Relaxed structures: GaAl3N4

In GaAl3N4, every Ga atom was replaced by B or Sc. Each began in the structure of GaAl3N4, and the atoms and the lattice relaxed within its symmetry.

GaAl3N4 (Pmm2), relaxed in PBE (VASP):
{"group": "Pmm2", "cell": {"a": 3.139, "b": 6.278, "c": 4.434}, "sites": [["Al", "1c", 0.5, 0, 0.5003], ["Al", "2g", 0, 0.2469, 0], ["Ga", "1d", 0.5, 0.5, 0.4997], ["N", "1a", 0, 0, 0.7471], ["N", "1b", 0, 0.5, 0.7651], ["N", "2h", 0.5, 0.2429, 0.2439]]}

GaAl3N4 (Pmm2), relaxed in r2SCAN (VASP):
{"group": "Pmm2", "cell": {"a": 3.113, "b": 6.227, "c": 4.398}, "sites": [["Al", "1c", 0.5, 0, 0.5004], ["Al", "2g", 0, 0.247, 0], ["Ga", "1d", 0.5, 0.5, 0.4995], ["N", "1a", 0, 0, 0.7472], ["N", "1b", 0, 0.5, 0.7647], ["N", "2h", 0.5, 0.2431, 0.2441]]}

BAl3N4 (Pmm2), relaxed in PBE (VASP):
{"group": "Pmm2", "cell": {"a": 2.978, "b": 5.978, "c": 4.229}, "sites": [["Al", "1c", 0.5, 0, 0.5056], ["Al", "2g", 0, 0.2657, 0.9991], ["B", "1d", 0.5, 0.5, 0.482], ["N", "1a", 0, 0, 0.7704], ["N", "1b", 0, 0.5, 0.6998], ["N", "2h", 0.5, 0.2779, 0.272]]}

BAl3N4 (Pmm2), relaxed in r2SCAN (VASP):
{"group": "Pmm2", "cell": {"a": 2.961, "b": 5.937, "c": 4.2}, "sites": [["Al", "1c", 0.5, 0, 0.506], ["Al", "2g", 0, 0.2651, 0.9993], ["B", "1d", 0.5, 0.5, 0.482], ["N", "1a", 0, 0, 0.7697], ["N", "1b", 0, 0.5, 0.7018], ["N", "2h", 0.5, 0.2766, 0.271]]}

ScAl3N4 (Pmm2), relaxed in PBE (VASP):
{"group": "Pmm2", "cell": {"a": 3.19, "b": 6.457, "c": 4.5}, "sites": [["Al", "1c", 0.5, 0, 0.4952], ["Al", "2g", 0, 0.2393, 0.0002], ["N", "1a", 0, 0, 0.7393], ["N", "1b", 0, 0.5, 0.7913], ["N", "2h", 0.5, 0.2321, 0.237], ["Sc", "1d", 0.5, 0.5, 0.4998]]}

ScAl3N4 (Pmm2), relaxed in r2SCAN (VASP):
{"group": "Pmm2", "cell": {"a": 3.169, "b": 6.422, "c": 4.466}, "sites": [["Al", "1c", 0.5, 0, 0.4951], ["Al", "2g", 0, 0.2389, 0.0001], ["N", "1a", 0, 0, 0.7391], ["N", "1b", 0, 0.5, 0.7938], ["N", "2h", 0.5, 0.231, 0.2363], ["Sc", "1d", 0.5, 0.5, 0.4991]]}

ScAl3N4 (Pmm2), held on the lattice of GaAl3N4, relaxed in PBE (VASP):
{"group": "Pmm2", "cell": {"a": 3.139, "b": 6.278, "c": 4.434}, "sites": [["Al", "1c", 0.5, 0, 0.497], ["Al", "2g", 0, 0.2394, 0.0006], ["N", "1a", 0, 0, 0.7383], ["N", "1b", 0, 0.5, 0.7918], ["N", "2h", 0.5, 0.232, 0.2356], ["Sc", "1d", 0.5, 0.5, 0.5005]]}

ScAl3N4 (Pmm2), held on the lattice of GaAl3N4, relaxed in r2SCAN (VASP):
{"group": "Pmm2", "cell": {"a": 3.113, "b": 6.227, "c": 4.398}, "sites": [["Al", "1c", 0.5, 0, 0.4971], ["Al", "2g", 0, 0.239, 0.0006], ["N", "1a", 0, 0, 0.738], ["N", "1b", 0, 0.5, 0.7942], ["N", "2h", 0.5, 0.231, 0.2347], ["Sc", "1d", 0.5, 0.5, 0.5001]]}
